Relaxed structures: AgFeO2

The outermost plane of Ag on both faces of a (001) film of AgFeO2 was replaced by Na or Cu. The film has 16 atoms in its cell. They relaxed, at the in-plane lattice that an earlier step gave it.

A (001) film of AgFeO2, about 10 Å thick (on the ordered crystal's own axes), spin-polarized, relaxed in PBEsol:
16
Lattice="6.5297 0 0 -0.5731 2.675 0 0 0 21.6228" pbc="T T F"
O 2.279 2.625 6.659
Ag 0.726 0.079 6.94
Fe 3.625 1.484 7.302
O 5.177 0.385 7.68
O 3.127 1.349 9.239
Ag 1.284 0.336 9.565
Fe 4.629 0.289 9.587
O 5.509 1.896 10.136
O 4.256 0.229 11.487
Fe 5.144 1.799 12.036
Ag 2.22 0.536 12.058
O 0.124 0.705 12.384
O 4.606 1.662 13.943
Fe 6.144 0.625 14.321
Ag 2.835 0.531 14.683
O 0.375 2.217 14.964

A (001) film of AgFeO2, about 10 Å thick (on the ordered crystal's own axes), with Na for the outermost Ag, spin-polarized, relaxed in PBEsol:
16
Lattice="6.5297 0 0 -0.5731 2.675 0 0 0 21.304" pbc="T T F"
O 2.06 2.619 6.611
Na -0.096 2.064 6.863
Fe 3.42 1.507 7.187
O 5.001 0.437 7.505
O 3.03 1.433 9.164
Ag 1.199 0.443 9.421
Fe 4.539 0.374 9.44
O 5.45 1.989 9.927
O 4.272 0.338 11.377
Ag 2.254 0.669 11.883
Fe 5.192 1.912 11.864
O 0.178 0.822 12.14
O 4.745 1.78 13.799
Fe 6.322 0.73 14.117
Na 3.344 0.004 14.441
O 0.577 2.302 14.693

A (001) film of AgFeO2, about 10 Å thick (on the ordered crystal's own axes), with Cu for the outermost Ag, spin-polarized, relaxed in PBEsol:
16
Lattice="6.5297 0 0 -0.5731 2.675 0 0 0 21.304" pbc="T T F"
O 1.952 2.621 6.595
Cu 0.596 0.132 6.721
O 5.192 0.316 6.739
Fe 3.557 1.467 6.831
O 3.423 1.416 8.855
Ag 1.572 0.304 9.242
Fe 4.812 0.336 9.506
O 5.733 1.956 9.844
O 4.027 0.192 11.46
Fe 4.959 1.766 11.798
Ag 1.971 0.389 12.062
O 6.356 0.646 12.449
Fe 6.213 0.637 14.473
Cu 2.931 0.632 14.583
O 4.62 1.593 14.565
O 0.675 2.347 14.709
